Relaxed structures: Ba2CaAu

One point defect at a time was put into Ba2CaAu: Ca vacancy; Au vacancy; Ca interstitial. The perfect cell has 32 atoms. Its lattice was held, and the atoms relaxed.

Ba2CaAu (P4/mmm), relaxed in PBEsol:
{"group": "P4/mmm", "cell": {"a": 3.967, "c": 10.109}, "sites": [["Au", "1d", 0.5, 0.5, 0.5], ["Ba", "2g", 0, 0, 0.3169], ["Ca", "1c", 0.5, 0.5, 0]]}

A neutral Ca vacancy in Ba2CaAu (P4/mmm), 32-atom cell, relaxed in r2SCAN:
{"group": "I4/mmm", "cell": {"a": 11.426, "c": 20.938}, "sites": [["Au", "4d", 0, 0.5, 0.25], ["Au", "4e", 0, 0, 0.2491], ["Au", "8f", 0.25, 0.25, 0.25], ["Ba", "16n", 0, 0.2499, 0.3413], ["Ba", "16n", 0, 0.2508, 0.1604], ["Ca", "2b", 0, 0, 0.5], ["Ca", "4c", 0, 0.5, 0], ["Ca", "8h", 0.2499, 0.2499, 0.5]]}

A neutral Ca vacancy in Ba2CaAu (P4/mmm), 32-atom cell, relaxed in PBEsol:
{"group": "I4/mmm", "cell": {"a": 11.221, "c": 20.219}, "sites": [["Au", "4d", 0, 0.5, 0.25], ["Au", "4e", 0, 0, 0.2497], ["Au", "8f", 0.25, 0.25, 0.25], ["Ba", "16n", 0, 0.2501, 0.3424], ["Ba", "16n", 0, 0.2501, 0.1592], ["Ca", "2b", 0, 0, 0.5], ["Ca", "4c", 0, 0.5, 0], ["Ca", "8h", 0.2499, 0.2499, 0]]}

A neutral Au vacancy in Ba2CaAu (P4/mmm), 32-atom cell, relaxed in r2SCAN:
{"group": "I4/mmm", "cell": {"a": 11.426, "c": 20.938}, "sites": [["Au", "2b", 0, 0, 0.5], ["Au", "4c", 0, 0.5, 0], ["Au", "8h", 0.2467, 0.2467, 0], ["Ba", "16n", 0, 0.2494, 0.4098], ["Ba", "16n", 0, 0.2545, 0.092], ["Ca", "4d", 0, 0.5, 0.25], ["Ca", "4e", 0, 0, 0.2495], ["Ca", "8f", 0.25, 0.25, 0.25]]}

A neutral Au vacancy in Ba2CaAu (P4/mmm), 32-atom cell, relaxed in PBEsol:
{"group": "I4/mmm", "cell": {"a": 11.221, "c": 20.219}, "sites": [["Au", "2b", 0, 0, 0.5], ["Au", "4c", 0, 0.5, 0], ["Au", "8h", 0.2473, 0.2473, 0], ["Ba", "16n", 0, 0.2498, 0.4086], ["Ba", "16n", 0, 0.2542, 0.0928], ["Ca", "4d", 0, 0.5, 0.25], ["Ca", "4e", 0, 0, 0.2496], ["Ca", "8f", 0.25, 0.25, 0.25]]}

A neutral Ca interstitial in Ba2CaAu (P4/mmm), 32-atom cell, relaxed in r2SCAN:
{"group": "I4mm", "cell": {"a": 11.426, "c": 20.938}, "sites": [["Au", "8d", 0, 0.2437, 0.9943], ["Au", "8d", 0, 0.2501, 0.498], ["Ba", "2a", 0, 0, 0.2188], ["Ba", "2a", 0, 0, 0.4045], ["Ba", "2a", 0, 0, 0.5826], ["Ba", "2a", 0, 0, 0.8912], ["Ba", "4b", 0, 0.5, 0.0862], ["Ba", "4b", 0, 0.5, 0.4137], ["Ba", "8c", 0.2406, 0.2406, 0.0902], ["Ba", "8c", 0.2499, 0.2499, 0.406], ["Ca", "2a", 0, 0, 0.0512], ["Ca", "8d", 0, 0.2361, 0.7434], ["Ca", "8d", 0, 0.31, 0.254]]}

A neutral Ca interstitial in Ba2CaAu (P4/mmm), 32-atom cell, relaxed in PBEsol:
{"group": "I4mm", "cell": {"a": 11.221, "c": 20.219}, "sites": [["Au", "8d", 0, 0.246, 0.9937], ["Au", "8d", 0, 0.2504, 0.4984], ["Ba", "2a", 0, 0, 0.2138], ["Ba", "2a", 0, 0, 0.4027], ["Ba", "2a", 0, 0, 0.5836], ["Ba", "2a", 0, 0, 0.8868], ["Ba", "4b", 0, 0.5, 0.0882], ["Ba", "4b", 0, 0.5, 0.413], ["Ba", "8c", 0.2399, 0.2399, 0.0917], ["Ba", "8c", 0.2497, 0.2497, 0.406], ["Ca", "2a", 0, 0, 0.0479], ["Ca", "8d", 0, 0.2382, 0.7433], ["Ca", "8d", 0, 0.3044, 0.2556]]}
